Monoclinic Na4IrO4 from first principles

Na4IrO4 was modelled from Cs4IrO4 (C2/m) by replacing Cs by Na.

How was it computed?
The geometry is from r2SCAN (our DFT code, 500 eV cutoff) under symmetry constraints. Values from the hybrid HSE06 (our DFT code) follow a separate relaxation.

Computing times, on virtual CPUs of a shared Intel Xeon server
Method | k-points | One run
r2SCAN (our DFT code) | 6×6×6 | 3.3 min on 1 CPU
r2SCAN (our DFT code, second run) | 6×6×6 | 1.7 min on 1 CPU
HSE06 (our DFT code) | 6×6×6 | 1.9 min on 6 CPUs
One run is the wall time to compute the 9-atom cell from scratch, at fixed geometry with those k-points, plus any analysis of its bands, orbitals and charges, which differs between methods.

A machine-learned potential finds that this structure, once disturbed, distorts and gains at least 44 meV per atom. Spin-orbit coupling is left out of the properties listed below, though the crystal holds Ir. Bulk Na4IrO4 was computed with parallel spins. At its relaxed geometry under PBEsol, the lower of two antiparallel starts ends within 15 meV per magnetic atom, so the true order is left open.

What does the calculation predict?
Band gap (eV): r2SCAN gives 0.80, HSE06 gives 2.11
Formation energy (eV/atom): r2SCAN gives −1.389, HSE06 gives −1.246
Spin moment per atom (μB): r2SCAN gives 0.33, HSE06 gives 0.33
Volume per atom (Å³): r2SCAN gives 14.09, HSE06 gives 14.42

In r2SCAN the valence edge is mainly O p and Ir d; the conduction edge is mainly Ir d and O p. In Quantum ESPRESSO, PBEsol gives a band gap of 0.23 eV (while in our DFT code it gives 0.14 eV). Local-orbital vdW-DF-C09 in the program SIESTA disagrees on the band gap, giving 0.12 eV. PBEsol in our DFT code disagrees on the band gap, giving 0.14 eV.

What has been measured?
A sample of this composition has been made, with a cell that fits I4/m (Kanungo et al., 2015).

What is known of its stability?
At 0 K, r2SCAN finds no imaginary vibration at the zone centre, though PBEsol in our DFT code finds it unstable against strain.

Where are the atoms?
The crystal is monoclinic (C2/m). Its primitive cell in POSCAR format:
Na4IrO4
1.0
4.0175 -2.914 0.134
4.0175 2.914 0.134
-1.4902 0 5.3658
O Na Ir
4 4 1
Direct
0.8897 0.3498 0.2159
0.1103 0.6502 0.7841
0.6502 0.1103 0.7841
0.3498 0.8897 0.2159
0.2015 0.2015 0.5703
0.7985 0.7985 0.4297
0.3801 0.3801 0.1298
0.6199 0.6199 0.8702
0 0 0